Relaxed structures: InAlSb2

One point defect at a time was put into InAlSb2: In vacancy; Al-on-Sb antisite; In-on-Sb antisite. The perfect cell has 32 atoms. Its lattice was held, and the atoms relaxed.

A neutral In vacancy in InAlSb2 (I-42d), 32-atom cell, relaxed in PBEsol (VASP):
{"group": "I-4", "cell": {"a": 8.965, "c": 25.317}, "sites": [["Al", "4e", 0, 0, 0.2524], ["Al", "4f", 0, 0.5, 0.5003], ["Al", "8g", 0.2394, 0.2477, 0.8783], ["In", "2b", 0, 0, 0.5], ["In", "2c", 0, 0.5, 0.25], ["In", "2d", 0, 0.5, 0.75], ["In", "8g", 0.2388, 0.7526, 0.8784], ["Sb", "8g", 0.0092, 0.7558, 0.6849], ["Sb", "8g", 0.0093, 0.2341, 0.9484], ["Sb", "8g", 0.0095, 0.2606, 0.4367], ["Sb", "8g", 0.0102, 0.762, 0.1873]]}

A neutral Al-on-Sb antisite in InAlSb2 (I-42d), 32-atom cell, relaxed in PBEsol (VASP):
32
Lattice="-6.3393 -6.3393 0 6.3393 -6.3393 0 6.3393 0 12.6586" pbc="T T T"
Al -0.002 -12.653 0.013
In 3.147 -9.518 0.032
Sb 1.491 -7.875 1.612
Sb -1.466 -4.801 1.556
Sb 4.878 -4.719 1.593
Sb 1.464 -1.581 1.576
Al -0.065 -3.151 3.105
Al 0.033 -9.491 3.169
In 3.31 -6.405 3.233
In -3.18 -6.337 3.185
Sb -1.585 -8.055 4.747
Al 4.754 -8.138 4.747
Sb 1.575 -4.62 4.713
Sb 1.595 -10.959 4.781
In 6.199 -6.405 6.261
In 0.01 -6.337 6.309
Al 3.137 -3.151 6.325
Al 3.234 -9.49 6.389
Sb 4.636 -11.14 7.938
Sb 1.706 -7.92 7.918
Sb 8.018 -7.875 7.882
Sb 4.631 -4.719 7.901
In 6.362 -9.518 9.462
Al 9.502 -6.365 9.525
Al 3.172 -6.313 9.481
In 6.326 -3.145 9.515
Sb 4.767 -7.803 11.025
Sb 1.585 -4.873 11.076
Sb 7.924 -4.866 11.076
Sb 4.742 -1.464 11.127
In 3.183 -9.484 12.637
Al 6.346 -6.365 12.627

A neutral In-on-Sb antisite in InAlSb2 (I-42d), 32-atom cell, relaxed in PBEsol (VASP):
32
Lattice="-6.3393 -6.3393 0 6.3393 -6.3393 0 6.3393 0 12.6586" pbc="T T T"
Al 0.009 -12.65 0.015
In 3.138 -9.523 0.04
Sb -1.459 -4.806 1.538
Sb 1.516 -1.561 1.543
Sb 1.444 -7.891 1.584
Sb 4.882 -4.72 1.583
Al 0.001 -3.162 3.019
Al 0.022 -9.5 3.171
In 3.225 -6.369 3.157
In -3.15 -6.339 3.186
In 4.754 -8.159 4.747
Sb -1.585 -8.069 4.747
Sb 1.549 -4.61 4.724
Sb 1.621 -10.949 4.77
In 6.284 -6.369 6.337
In -0.019 -6.339 6.308
Al 3.147 -3.161 6.323
Al 3.168 -9.501 6.475
Sb 8.065 -7.891 7.91
Sb 4.627 -4.72 7.911
Sb 4.628 -11.146 7.956
Sb 1.654 -7.901 7.951
In 6.371 -9.523 9.454
Al 3.161 -6.311 9.479
In 6.299 -3.145 9.545
Al 9.518 -6.37 9.557
Sb 4.769 -7.802 10.989
Sb 1.585 -4.871 11.076
Sb 7.924 -4.864 11.076
Sb 4.74 -1.463 11.164
In 3.21 -9.484 12.608
Al 6.331 -6.37 12.596
